Relaxed structures: GaSb

Superlattices of GaSb and InSb were built with (0001) interfaces. Each has n planes of Ga and then n of In, and n was varied. Each stands free: its atoms and lattice relaxed, so the two kinds of layer share one in-plane lattice. The two pure crystals are given unstrained, in the same structure.

InGaSb2 (P3m1), 1 + 1 superlattice, relaxed in PBEsol (GPAW):
{"group": "P3m1", "cell": {"a": 4.444, "c": 7.337}, "sites": [["Ga", "1c", "2/3", "1/3", 0.9989], ["In", "1b", "1/3", "2/3", 0.5025], ["Sb", "1b", "1/3", "2/3", 0.8859], ["Sb", "1c", "2/3", "1/3", 0.3608]]}

InGaSb2 (P3m1), 2 + 2 superlattice, relaxed in PBEsol (GPAW):
{"group": "P3m1", "cell": {"a": 4.451, "c": 14.647}, "sites": [["Ga", "1b", "1/3", "2/3", 0.7551], ["Ga", "1c", "2/3", "1/3", 0.9925], ["In", "1b", "1/3", "2/3", 0.2452], ["In", "1c", "2/3", "1/3", 0.5077], ["Sb", "1b", "1/3", "2/3", 0.4364], ["Sb", "1b", "1/3", "2/3", 0.9374], ["Sb", "1c", "2/3", "1/3", 0.1742], ["Sb", "1c", "2/3", "1/3", 0.6995]]}

InGaSb2 (P3m1), 3 + 3 superlattice, relaxed in PBEsol (GPAW):
{"group": "P3m1", "cell": {"a": 4.448, "c": 22.011}, "sites": [["Ga", "1b", "1/3", "2/3", 0.8325], ["Ga", "1c", "2/3", "1/3", 0.6745], ["Ga", "1c", "2/3", "1/3", 0.9911], ["In", "1b", "1/3", "2/3", 0.1594], ["In", "1b", "1/3", "2/3", 0.5092], ["In", "1c", "2/3", "1/3", 0.3344], ["Sb", "1b", "1/3", "2/3", 0.2869], ["Sb", "1b", "1/3", "2/3", 0.6369], ["Sb", "1b", "1/3", "2/3", 0.9538], ["Sb", "1c", "2/3", "1/3", 0.1121], ["Sb", "1c", "2/3", "1/3", 0.4615], ["Sb", "1c", "2/3", "1/3", 0.7956]]}

InGaSb2 (P3m1), 4 + 4 superlattice, relaxed in PBEsol (GPAW):
{"group": "P3m1", "cell": {"a": 4.449, "c": 29.315}, "sites": [["Ga", "1b", "1/3", "2/3", 0.6337], ["Ga", "1b", "1/3", "2/3", 0.8715], ["Ga", "1c", "2/3", "1/3", 0.7526], ["Ga", "1c", "2/3", "1/3", 0.9904], ["In", "1b", "1/3", "2/3", 0.1166], ["In", "1b", "1/3", "2/3", 0.3787], ["In", "1c", "2/3", "1/3", 0.2477], ["In", "1c", "2/3", "1/3", 0.5097], ["Sb", "1b", "1/3", "2/3", 0.2123], ["Sb", "1b", "1/3", "2/3", 0.4741], ["Sb", "1b", "1/3", "2/3", 0.7245], ["Sb", "1b", "1/3", "2/3", 0.9626], ["Sb", "1c", "2/3", "1/3", 0.0813], ["Sb", "1c", "2/3", "1/3", 0.3432], ["Sb", "1c", "2/3", "1/3", 0.6056], ["Sb", "1c", "2/3", "1/3", 0.8435]]}
